Computed properties of Ni4GeS8 (F-43m)

This crystal was built from V4GeS8 (Imm2) by replacing V by Ni.

Quantum ESPRESSO relaxed the cell in PBE, with GBRV 1.5 ultrasoft PBE pseudopotentials, cutoffs of 45 Ry for the orbitals and 360 Ry for the density, and Gaussian smearing of 0.1 eV. A copy was also relaxed with the machine-learned potential PET-OMat-S.

Computing times, on virtual CPUs of a shared server
Method | k-points | One run
PBE (Quantum ESPRESSO) | 5×5×5 | 86 s on 6 CPUs
r2SCAN (VASP) | 5×5×5 | not given
HSE06 (VASP) | 3×3×3 | not given
PET-OMat-S | n/a | under 1 s on 1 CPU
One run is the wall time to compute the 13-atom cell from scratch, at fixed geometry with those k-points, plus any analysis of its bands, orbitals and charges, which differs between methods.

The density of states is a broadened average over interpolated bands, and can be 20% or more from the value at the Fermi level itself. The properties listed below are for a state with no moment on Ni. The formation energy's elemental references include the S8 molecule.

Property | Method and value
Formation energy (eV/atom) | PBE gives −0.234, PET-OMat-S gives −0.233
Volume per atom (Å³) | PBE gives 17.63, PET-OMat-S gives 17.54
Bulk modulus (GPa) | PET-OMat-S gives 59
Density of states within 0.4 eV of E_F (states/eV per atom) | PBE gives 0.65

It has no band gap in PBE, and the states at the Fermi level are mainly S p and Ni d.

At 0 K, PET-OMat-S finds no imaginary vibration at the zone centre.

{"space_group": "F-43m (No. 216)", "abc_angstrom": [9.715, 9.715, 9.715], "angles": [90, 90, 90], "sites": [["S", "16e", 0.1371, 0.1371, 0.6371], ["S", "16e", 0.1106, 0.1106, 0.1106], ["Ni", "16e", 0.1321, 0.1321, 0.8679], ["Ge", "4c", 0.25, 0.25, 0.25]]}